Computed properties of HfZrVNb2N5 (Imm2)

This crystal was derived from Zr2TaNb2N5 (Imm2; itself made from NbN by substitution) by replacing 50% of the Zr by Hf in an ordered pattern, then replacing Ta by V.

How was it computed?
We optimised the atoms and lattice with plane-wave PBE in VASP, keeping the symmetry. We then ran r2SCAN (VASP) on the result. For comparison we relaxed it with the machine-learned potential SevenNet-l3i5.

Computing times, on virtual CPUs of a shared server
Method | k-points | One run
PBE (VASP) | 10×10×10 | 4.3 min on 16 CPUs
r2SCAN (VASP) | 10×10×10 | 23 min on 12 CPUs
SevenNet-l3i5 | n/a | 1 s on 1 CPU
One run is the wall time to compute the 10-atom cell from scratch, at fixed geometry with those k-points, plus any analysis of its bands, orbitals and charges, which differs between methods.

A machine-learned potential finds that this structure, once disturbed, distorts and gains at least 14 meV per atom. The spins were started parallel, and another order may lie lower.

What does the calculation predict?
Formation energy (eV/atom): PBE gives −1.288, SevenNet-l3i5 gives −1.279
Spin moment per atom (μB): PBE gives 0.10, r2SCAN gives 0.00
Volume per atom (Å³): PBE gives 10.93, SevenNet-l3i5 gives 10.99
Bulk modulus (GPa): SevenNet-l3i5 gives 261

It has no band gap in PBE, and the states at the Fermi level are mainly V d and Nb d.

What is known of its stability?
At 0 K, SevenNet-l3i5 finds it unstable, with imaginary vibration in a supercell of 80 atoms (down to 27i cm⁻¹).

Where are the atoms?
The crystal is orthorhombic (Imm2). Its primitive cell in POSCAR format:
HfZrVNb2N5
1.0
0 3.1268 0
0 0 4.4365
7.8786 -1.5634 -2.2183
N Hf Zr Nb V
5 1 1 2 1
Direct
0.9953 0.9953 0.9906
0.5973 0.5973 0.1946
0.2029 0.2029 0.4058
0.8053 0.8053 0.6107
0.401 0.401 0.802
0.9975 0.4975 0.995
0.2012 0.7012 0.4024
0.6001 0.1001 0.2002
0.8048 0.3048 0.6096
0.3945 0.8945 0.789